RbIrS2 (R3m)

This crystal was derived from CsIrS2 (R3m) by replacing Cs by Rb.

Method
Structure relaxed by r2SCAN in the program VASP. Also run on that structure: the hybrid HSE06 (Quantum ESPRESSO). Relaxed separately: PBEsol (VASP).

Computing times, on virtual CPUs of a shared AMD EPYC server
Method | k-points | One run
r2SCAN (VASP) | 9×9×9 | not given
PBEsol (VASP) | 9×9×9 | not given
GLLB-SC (GPAW) | 9×9×9 | 4.4 min on 2 CPUs
TASK (VASP) | 9×9×9 | not given
HSE06 (Quantum ESPRESSO) | 5×5×5 | not given
DD-r2SCANH (VASP) | 5×5×5 | not given
RPA@r2SCAN (VASP) | n/a | not given
One run is the wall time to compute the 4-atom cell from scratch, at fixed geometry with those k-points, plus any analysis of its bands, orbitals and charges, which differs between methods. One run of DD-r2SCANH (VASP) leaves out the run for its permittivity. The RPA's time for a cell covers about twenty starts of its program, on the primitive cell and several k-meshes, which count as one run.

The HSE06 k-mesh misses a band edge, which was reached by a step of 0.17 eV along the r2SCAN bands. Spin-orbit coupling is left out of the properties listed below, though the crystal holds Ir. The formation energy's elemental references include the S8 molecule. For the thermal conductivity, force constants were fitted to randomly displaced supercells, with k-meshes of their own, for the phonons' Boltzmann equation with three-phonon, four-phonon and isotope scattering. The crystal is perfect, ordered and at its 0 K volume, and conduction and scattering by electrons are left out. With r2SCAN or PBEsol, half of about 90 measured crystals came within a fifth and nine in ten within a factor of 2, not counting the softest and most anharmonic, for which no value is given. Where no program gave Born charges under r2SCAN, PBEsol's were used, which in eleven tests changed a value by up to 4%. A learned potential lacks long-range dipole forces, and is typically 10 to 25% from DFT.

Structure
Trigonal, R3m (No. 160, hexagonal axes), with a = 3.720 Å, c = 21.323 Å
S 3a (0, 0, 0.5557), 3a (0, 0, 0.7841)
Rb 3a (0, 0, 0.0005)
Ir 3a (0, 0, 0.1706)

Properties
Property | r2SCAN | HSE06 | PBEsol
Band gap (eV) | 1.51 | 2.32 | 1.16
Formation energy (eV/atom) | −0.838 | n/a | −0.731
Volume per atom (Å³) | 21.30 | n/a | 20.71
Mean lattice thermal conductivity at 300 K (W/(m K)) | 15.0 | n/a | 15.4

In r2SCAN the gap is indirect; the valence edge is mainly Ir d and S p.

Stability
At 0 K, r2SCAN finds no imaginary vibration at the zone centre. The RPA's numerical error is about 5 meV per atom in a crystal with a clear gap and 15 in one without, or at times three times that, so it doesn't resolve smaller differences. In RPA@r2SCAN (VASP), at the r2SCAN geometry, this crystal's formation energy from the elements is −0.879 eV/atom.